Relaxed structures: TaNbN2

In TaNbN2, every Nb atom was replaced by Ti, Zr or W. Each began in the structure of TaNbN2, and the atoms and the lattice relaxed within its symmetry.

TaNbN2 (Pmc21), relaxed in r2SCAN (our DFT code):
{"group": "Pmc2_1", "cell": {"a": 3.2, "b": 5.7, "c": 5.649}, "sites": [["N", "2a", 0, 0.3351, 0.9051], ["N", "2b", 0.5, 0.2314, 0.3365], ["Nb", "2a", 0, 0.3239, 0.5495], ["Ta", "2b", 0.5, 0.1089, 0.9789]]}

TaNbN2 (Pmc21), relaxed in PBEsol (our DFT code):
{"group": "Pmc2_1", "cell": {"a": 3.154, "b": 5.665, "c": 5.66}, "sites": [["N", "2a", 0, 0.3351, 0.9049], ["N", "2b", 0.5, 0.2288, 0.3348], ["Nb", "2a", 0, 0.3299, 0.5511], ["Ta", "2b", 0.5, 0.1105, 0.9792]]}

TaNbN2 (Pmc21), relaxed in OFR2 (VASP):
{"group": "Pmc2_1", "cell": {"a": 3.184, "b": 5.683, "c": 5.646}, "sites": [["N", "2a", 0, 0.336, 0.9055], ["N", "2b", 0.5, 0.2328, 0.3357], ["Nb", "2a", 0, 0.3254, 0.55], ["Ta", "2b", 0.5, 0.1091, 0.9788]]}

TaTiN2 (Pmc21), unstable to distortion according to a learned potential, relaxed in PBEsol (our DFT code):
{"group": "Pmc2_1", "cell": {"a": 3.2, "b": 5.548, "c": 5.537}, "sites": [["N", "2a", 0, 0.3396, 0.898], ["N", "2b", 0.5, 0.2168, 0.3493], ["Ta", "2b", 0.5, 0.1345, 0.9883], ["Ti", "2a", 0, 0.3198, 0.5344]]}

TaTiN2 (Pmc21), unstable to distortion according to a learned potential, relaxed in OFR2 (VASP):
{"group": "Pmc2_1", "cell": {"a": 3.212, "b": 5.575, "c": 5.536}, "sites": [["N", "2a", 0, 0.3374, 0.9024], ["N", "2b", 0.5, 0.2245, 0.3474], ["Ta", "2b", 0.5, 0.1291, 0.9842], ["Ti", "2a", 0, 0.3192, 0.536]]}

TaZrN2 (Pmc21), relaxed in PBEsol (our DFT code):
{"group": "Pmc2_1", "cell": {"a": 3.323, "b": 5.68, "c": 5.754}, "sites": [["N", "2a", 0, 0.3114, 0.9146], ["N", "2b", 0.5, 0.2266, 0.3318], ["Ta", "2b", 0.5, 0.1189, 0.9831], ["Zr", "2a", 0, 0.3287, 0.5405]]}

TaZrN2 (Pmc21), relaxed in OFR2 (VASP):
{"group": "Pmc2_1", "cell": {"a": 3.335, "b": 5.704, "c": 5.761}, "sites": [["N", "2a", 0, 0.3109, 0.9162], ["N", "2b", 0.5, 0.2304, 0.331], ["Ta", "2b", 0.5, 0.1167, 0.9819], ["Zr", "2a", 0, 0.3282, 0.541]]}

TaWN2 (Pmc21), relaxed in r2SCAN (our DFT code) (doubtful):
{"group": "Pmc2_1", "cell": {"a": 2.999, "b": 5.741, "c": 5.713}, "sites": [["N", "2a", 0, 0.3678, 0.8992], ["N", "2b", 0.5, 0.2083, 0.3337], ["Ta", "2b", 0.5, 0.1185, 0.9788], ["W", "2a", 0, 0.3208, 0.5582]]}

TaWN2 (Pmc21), relaxed in PBEsol (our DFT code):
{"group": "Pmc2_1", "cell": {"a": 2.964, "b": 5.745, "c": 5.7}, "sites": [["N", "2a", 0, 0.372, 0.8984], ["N", "2b", 0.5, 0.2061, 0.3341], ["Ta", "2b", 0.5, 0.1216, 0.9797], ["W", "2a", 0, 0.3207, 0.5578]]}

TaWN2 (Pmc21), relaxed in OFR2 (VASP):
{"group": "Pmc2_1", "cell": {"a": 2.978, "b": 5.756, "c": 5.727}, "sites": [["N", "2a", 0, 0.3705, 0.8998], ["N", "2b", 0.5, 0.2075, 0.3326], ["Ta", "2b", 0.5, 0.1198, 0.979], ["W", "2a", 0, 0.3197, 0.5585]]}

TaWN2 (Pmc21), held on the lattice of TaNbN2, relaxed in r2SCAN (our DFT code):
{"group": "Pmc2_1", "cell": {"a": 3.201, "b": 5.701, "c": 5.647}, "sites": [["N", "2a", 0, 0.3723, 0.8891], ["N", "2b", 0.5, 0.2281, 0.3476], ["Ta", "2b", 0.5, 0.1187, 0.9841], ["W", "2a", 0, 0.2948, 0.5493]]}

TaWN2 (Pmc21), held on the lattice of TaNbN2, relaxed in PBEsol (our DFT code):
{"group": "Pmc2_1", "cell": {"a": 3.154, "b": 5.664, "c": 5.66}, "sites": [["N", "2a", 0, 0.359, 0.898], ["N", "2b", 0.5, 0.2153, 0.34], ["Ta", "2b", 0.5, 0.1216, 0.9771], ["W", "2a", 0, 0.3173, 0.555]]}

TaWN2 (Pmc21), held on the lattice of TaNbN2, relaxed in OFR2 (VASP):
{"group": "Pmc2_1", "cell": {"a": 3.185, "b": 5.684, "c": 5.645}, "sites": [["N", "2a", 0, 0.3747, 0.8919], ["N", "2b", 0.5, 0.2269, 0.3443], ["Ta", "2b", 0.5, 0.1211, 0.9833], ["W", "2a", 0, 0.2951, 0.5505]]}
